Relaxed structures: RuZn4

Films of RuZn4 with (110) faces were cut to different thicknesses. Each has the bulk's composition, and bare surfaces. Indices refer to the conventional cell of the ordered crystal (I4/m). On the tetragonal axes of the simpler crystal in which Zn and Ru aren't told apart, (110) is of the type {310}. The in-plane lattice was held at the bulk's, and all atoms relaxed.

The (110) surface of RuZn4 (I4/m), 4.4 Å film, relaxed in r2SCAN:
5
Lattice="4.7708 0.0175 0 -1.2524 3.2046 0 0 0 16.5502" pbc="T T F"
Zn 2.736 2.916 6.687
Zn 1.665 0.651 7.339
Ru -0.626 1.602 8.275
Zn 1.853 2.571 9.212
Zn 0.783 0.306 9.863

The (110) surface of RuZn4 (I4/m), 4.4 Å film, relaxed in PBEsol:
5
Lattice="4.7404 0.0008 0 -1.2557 3.213 0 0 0 16.5502" pbc="T T F"
Zn 2.699 2.907 6.699
Zn 1.647 0.644 7.338
Ru -0.628 1.606 8.275
Zn 1.837 2.57 9.212
Zn 0.785 0.307 9.852

The (110) surface of RuZn4 (I4/m), 8.8 Å film, relaxed in r2SCAN:
10
Lattice="4.7708 0.0175 0 -1.2524 3.2046 0 0 0 20.9646" pbc="T T F"
Zn 2.869 2.968 6.621
Zn 1.751 0.684 7.361
Ru -0.542 1.635 8.224
Zn 1.89 2.586 9.154
Zn 0.804 0.314 10.047
Zn 3.341 1.306 10.917
Zn 1.002 2.239 11.811
Ru 3.434 3.189 12.741
Zn 2.394 0.936 13.603
Zn 0.023 1.856 14.344

The (110) surface of RuZn4 (I4/m), 8.8 Å film, relaxed in PBEsol:
10
Lattice="4.7404 0.0008 0 -1.2557 3.213 0 0 0 20.9646" pbc="T T F"
Zn 2.829 2.958 6.65
Zn 1.735 0.678 7.38
Ru -0.547 1.638 8.247
Zn 1.863 2.58 9.163
Zn 0.797 0.312 10.057
Zn 3.315 1.296 10.908
Zn 0.994 2.24 11.801
Ru 3.404 3.182 12.718
Zn 2.378 0.929 13.584
Zn 0.028 1.863 14.315

The (110) surface of RuZn4 (I4/m), 13.2 Å film, relaxed in r2SCAN:
15
Lattice="4.7708 0.0175 0 -1.2524 3.2046 0 0 0 25.3789" pbc="T T F"
Zn 2.852 2.962 6.608
Zn 1.73 0.676 7.346
Ru -0.565 1.626 8.22
Zn 1.88 2.582 9.132
Zn 0.813 0.318 10.029
Zn 3.358 1.312 10.907
Zn 1.038 2.253 11.826
Ru 0 0 12.689
Zn 2.48 0.969 13.553
Zn 0.161 1.91 14.472
Zn 2.706 2.904 15.35
Zn 1.638 0.64 16.247
Ru 4.083 1.596 17.159
Zn 1.789 2.546 18.033
Zn 0.666 0.26 18.771

The (110) surface of RuZn4 (I4/m), 13.2 Å film, relaxed in PBEsol:
15
Lattice="4.7404 0.0008 0 -1.2557 3.213 0 0 0 25.3789" pbc="T T F"
Zn 2.8 2.946 6.653
Zn 1.703 0.666 7.381
Ru -0.58 1.625 8.259
Zn 1.845 2.573 9.159
Zn 0.802 0.313 10.052
Zn 3.327 1.3 10.916
Zn 1.026 2.253 11.833
Ru 0 0 12.689
Zn 2.459 0.961 13.546
Zn 0.158 1.914 14.463
Zn 2.683 2.9 15.327
Zn 1.639 0.641 16.22
Ru 4.064 1.588 17.12
Zn 1.782 2.548 17.998
Zn 0.685 0.268 18.726

The (110) surface of RuZn4 (I4/m), 17.7 Å film, relaxed in r2SCAN:
20
Lattice="4.7708 0.0175 0 -1.2524 3.2046 0 0 0 29.7933" pbc="T T F"
Zn 2.856 2.963 6.588
Zn 1.734 0.678 7.333
Ru -0.562 1.627 8.199
Zn 1.881 2.582 9.122
Zn 0.808 0.316 10.014
Zn 3.351 1.31 10.889
Zn 1.028 2.249 11.809
Ru 3.503 3.216 12.679
Zn 2.472 0.966 13.529
Zn 0.173 1.915 14.455
Zn 2.719 2.91 15.338
Zn 1.673 0.654 16.264
Ru -0.61 1.608 17.114
Zn 1.864 2.576 17.984
Zn 0.794 0.31 18.904
Zn 3.336 1.304 19.779
Zn 1.011 2.242 20.671
Ru 3.454 3.197 21.594
Zn 2.411 0.942 22.461
Zn 0.036 1.861 23.205

The (110) surface of RuZn4 (I4/m), 17.7 Å film, relaxed in PBEsol:
20
Lattice="4.7404 0.0008 0 -1.2557 3.213 0 0 0 29.7933" pbc="T T F"
Zn 2.821 2.955 6.647
Zn 1.725 0.674 7.383
Ru -0.56 1.633 8.252
Zn 1.861 2.579 9.165
Zn 0.81 0.317 10.054
Zn 3.332 1.302 10.914
Zn 1.026 2.253 11.834
Ru 3.476 3.211 12.693
Zn 2.455 0.959 13.543
Zn 0.168 1.917 14.463
Zn 2.689 2.903 15.33
Zn 1.658 0.648 16.25
Ru -0.62 1.61 17.1
Zn 1.831 2.567 17.96
Zn 0.781 0.305 18.88
Zn 3.302 1.291 19.739
Zn 0.995 2.241 20.629
Ru 3.416 3.187 21.542
Zn 2.387 0.933 22.41
Zn 0.035 1.866 23.146
